Crystal record: Ta2MoFe (Fm-3m)

The starting structure is a calculated one from the Alexandria database (agm002675546).

Method
We optimised the atoms and lattice with plane-wave r2SCAN in VASP, keeping the symmetry. We then ran the hybrid HSE06 (VASP) on the result. For comparison we relaxed it with PBEsol (GPAW) and the machine-learned potential PET-OMat-S.

Computing times, on virtual CPUs of a shared Intel Xeon server
Method | k-points | One run
r2SCAN (VASP) | 11×11×11 | not given
r2SCAN (GPAW) | 11×11×11 | 89 s on 4 CPUs
PBEsol (GPAW) | 11×11×11 | 1.8 min on 2 CPUs
MGGAC (VASP) | 11×11×11 | not given
r2SCAN+rVV10 (VASP) | 11×11×11 | not given
HSE06 (VASP) | 10×10×10 | not given
PET-OMat-S | n/a | under 1 s on 1 CPU
PBEsol+DMFT (w2dynamics) | 10×10×10 | not given
One run is the wall time to compute the 4-atom cell from scratch, at fixed geometry with those k-points, plus any analysis of its bands, orbitals and charges, which differs between methods. HSE06 (VASP) takes its exact exchange from every second k-point along each axis. DMFT's k-points and times are for primitive cells, which can have fewer atoms, and one run covers its bands and all the iterations of its loop.

The properties listed below are for a state with no moment on Fe. HSE06 tends to make a metal's bands too wide and its moments too large, so a GGA is often nearer to measurement. The density of states is a broadened average over interpolated bands, and can be 20% or more from the value at the Fermi level itself.

Structure
data_Ta2MoFe
_symmetry_space_group_name_H-M 'Fm-3m'
_symmetry_Int_Tables_number 225
_cell_length_a 6.265
_cell_length_b 6.265
_cell_length_c 6.265
_cell_angle_alpha 90
_cell_angle_beta 90
_cell_angle_gamma 90
loop_
_atom_site_label
_atom_site_fract_x
_atom_site_fract_y
_atom_site_fract_z
Fe1 0 0 0.5
Mo1 0 0 0
Ta1 0.25 0.25 0.25

Properties
Property | r2SCAN | HSE06 | PBEsol | PET-OMat-S
Formation energy (eV/atom) | −0.072 | n/a | −0.186 | −0.169
Volume per atom (Å³) | 15.37 | n/a | 15.08 | 15.56
Bulk modulus (GPa) | n/a | n/a | 248 | 220
Density of states at E_F (states/eV per atom) | 0.33 | 0.24 | 0.50 | n/a
Shear modulus (GPa) | n/a | n/a | 116 | 100
Debye temperature from elasticity (K) | n/a | n/a | 385 | 359
Highest phonon at Γ (cm⁻¹) | n/a | n/a | 263 | 248

It has no band gap in r2SCAN, and the states at the Fermi level are mainly Fe d and Ta d. It has none in HSE06 either. The force field EAM disagrees on the shear modulus, giving 58 GPa. Dynamical mean-field theory (PBEsol+DMFT in w2dynamics; U = 6.6 eV and J = 0.82 eV on Fe d; U = 3.2 eV and J = 0.53 eV on Mo d) describes the paramagnet at 600 K. Such results depend on U and J. The paramagnet is a Fermi liquid. It has a mass enhancement of 1.3 and no large unscreened d moment.

Stability
At 0 K, PBEsol finds no imaginary vibration at the zone centre.